SrAu2In5 (C2/m)

SrAu2In5 was derived from SrCu2In5 (C2/m) by replacing Cu by Au.

How was it computed?
The geometry is from PBEsol (our DFT code, 420 eV cutoff) under symmetry constraints. Values from the hybrid HSE06 (our DFT code), the machine-learned potential MACE-MPA-0 and r2SCAN (our DFT code) follow a separate relaxation.

Computing times, on virtual CPUs of a shared Intel Xeon server
Method | k-points | One run
PBEsol (our DFT code) | 6×6×9 | 3.8 min on 2 CPUs
mBEEF (VASP) | 6×6×9 | not given
r2SCAN (our DFT code) | 6×6×9 | 2.7 min on 2 CPUs
HSE06 (our DFT code) | 5×5×7 | 2.8 min on 6 CPUs
HSE03 (our DFT code) | 5×5×7 | 1.9 min on 6 CPUs
MACE-MPA-0 | n/a | under 1 s on 1 CPU
One run is the wall time to compute the 8-atom cell from scratch, at fixed geometry with those k-points, plus any analysis of its bands, orbitals and charges, which differs between methods.

The relaxed crystal lies within 0.1 Å of the higher symmetry Immm. In a test of crystals so near a higher symmetry, about one in twenty had stopped over 1 meV per atom short of its minimum. HSE06 tends to make a metal's bands too wide and its moments too large, so a GGA is often nearer to measurement. The density of states is a broadened average over interpolated bands, and can be 20% or more from the value at the Fermi level itself.

What does the calculation predict?
Formation energy (eV/atom): PBEsol gives −0.365, HSE06 gives −0.385, MACE-MPA-0 gives −0.346, r2SCAN gives −0.427
Volume per atom (Å³): PBEsol gives 24.29, HSE06 gives 24.91, MACE-MPA-0 gives 25.74, r2SCAN gives 24.85
Bulk modulus (GPa): PBEsol gives 59, MACE-MPA-0 gives 47, r2SCAN gives 57
Density of states at E_F (states/eV per atom): PBEsol gives 0.34, HSE06 gives 0.29, r2SCAN gives 0.33
Shear modulus (GPa): PBEsol gives 22, MACE-MPA-0 gives 14, r2SCAN gives 21
Debye temperature from elasticity (K): PBEsol gives 181, MACE-MPA-0 gives 148, r2SCAN gives 176

It has no band gap in PBEsol. It has none in HSE06 or HSE03 either.

What is known of its stability?
At 0 K, PBEsol finds no imaginary vibration at the zone centre.

Where are the atoms?
The crystal is monoclinic (C2/m). Its primitive cell in extended XYZ format, in Å:
8
Lattice="5.7737 -4.1137 -0.0382 5.7737 4.1137 -0.0382 -1.619 0 4.1021" pbc="T T T"
Au 1.571 0 2.978
Au 8.358 0 1.047
Sr 0 0 0
In 5.774 0 -0.038
In 6.426 -1.568 2.623
In 3.503 1.568 1.403
In 3.503 -1.568 1.403
In 6.426 1.568 2.623